Relaxed structures: CdO

One point defect at a time was put into CdO: O vacancy (site 1 of 2); Cd vacancy (site 1 of 2). The perfect cell has 24 atoms. Its lattice was held, and the atoms relaxed.

CdO (Pmmn), relaxed in r2SCAN:
{"group": "Pmmn", "origin": 2, "cell": {"a": 3.745, "b": 11.394, "c": 4.928}, "sites": [["Cd", "2a", 0.25, 0.25, 0.1307], ["Cd", "4e", 0.25, 0.5976, 0.368], ["O", "2b", 0.25, 0.75, 0.107], ["O", "4e", 0.25, 0.0955, 0.3889]]}

A neutral O vacancy (site 1 of 2) in CdO (Pmmn), 24-atom cell, relaxed in r2SCAN:
{"group": "Amm2", "cell": {"a": 11.394, "b": 7.491, "c": 9.856}, "sites": [["Cd", "2b", 0.5, 0, 0.1871], ["Cd", "2b", 0.5, 0, 0.6821], ["Cd", "4c", 0.135, 0, 0.0679], ["Cd", "4c", 0.1503, 0, 0.5648], ["Cd", "4d", 0, 0.2292, 0.2989], ["Cd", "8f", 0.3438, 0.2443, 0.9367], ["O", "2a", 0, 0, 0.6996], ["O", "4c", 0.3358, 0, 0.0661], ["O", "4c", 0.3436, 0, 0.5533], ["O", "4e", 0.5, 0.247, 0.8081], ["O", "8f", 0.1475, 0.2467, 0.9421]]}

A neutral O vacancy (site 1 of 2) in CdO (Pmmn), 24-atom cell, relaxed in PBEsol:
{"group": "Amm2", "cell": {"a": 11.174, "b": 7.39, "c": 10.172}, "sites": [["Cd", "2b", 0.5, 0, 0.1874], ["Cd", "2b", 0.5, 0, 0.6822], ["Cd", "4c", 0.1334, 0, 0.0685], ["Cd", "4c", 0.1484, 0, 0.5625], ["Cd", "4d", 0, 0.2305, 0.3004], ["Cd", "8f", 0.3458, 0.2438, 0.9376], ["O", "2a", 0, 0, 0.699], ["O", "4c", 0.3366, 0, 0.0652], ["O", "4c", 0.3451, 0, 0.5518], ["O", "4e", 0.5, 0.2467, 0.8071], ["O", "8f", 0.1465, 0.2459, 0.943]]}

A neutral Cd vacancy (site 1 of 2) in CdO (Pmmn), 24-atom cell, spin-polarized, relaxed in r2SCAN:
{"group": "Amm2", "cell": {"a": 11.394, "b": 7.491, "c": 9.856}, "sites": [["Cd", "2b", 0.5, 0, 0.6843], ["Cd", "4c", 0.1495, 0, 0.0637], ["Cd", "4c", 0.1541, 0, 0.5701], ["Cd", "4d", 0, 0.2496, 0.3168], ["Cd", "8f", 0.3512, 0.2452, 0.4319], ["O", "2a", 0, 0, 0.1969], ["O", "2a", 0, 0, 0.6974], ["O", "4c", 0.3387, 0, 0.0517], ["O", "4c", 0.344, 0, 0.555], ["O", "4e", 0.5, 0.2358, 0.8081], ["O", "8f", 0.1555, 0.2494, 0.4447]]}

A neutral Cd vacancy (site 1 of 2) in CdO (Pmmn), 24-atom cell, spin-polarized, relaxed in PBEsol:
{"group": "Amm2", "cell": {"a": 11.174, "b": 7.39, "c": 10.172}, "sites": [["Cd", "2b", 0.5, 0, 0.6854], ["Cd", "4c", 0.1489, 0, 0.0641], ["Cd", "4c", 0.1514, 0, 0.5686], ["Cd", "4d", 0, 0.2486, 0.3158], ["Cd", "8f", 0.3509, 0.2498, 0.4349], ["O", "2a", 0, 0, 0.1956], ["O", "2a", 0, 0, 0.6999], ["O", "4c", 0.3378, 0, 0.044], ["O", "4c", 0.347, 0, 0.5527], ["O", "4e", 0.5, 0.2342, 0.8102], ["O", "8f", 0.1523, 0.2462, 0.446]]}
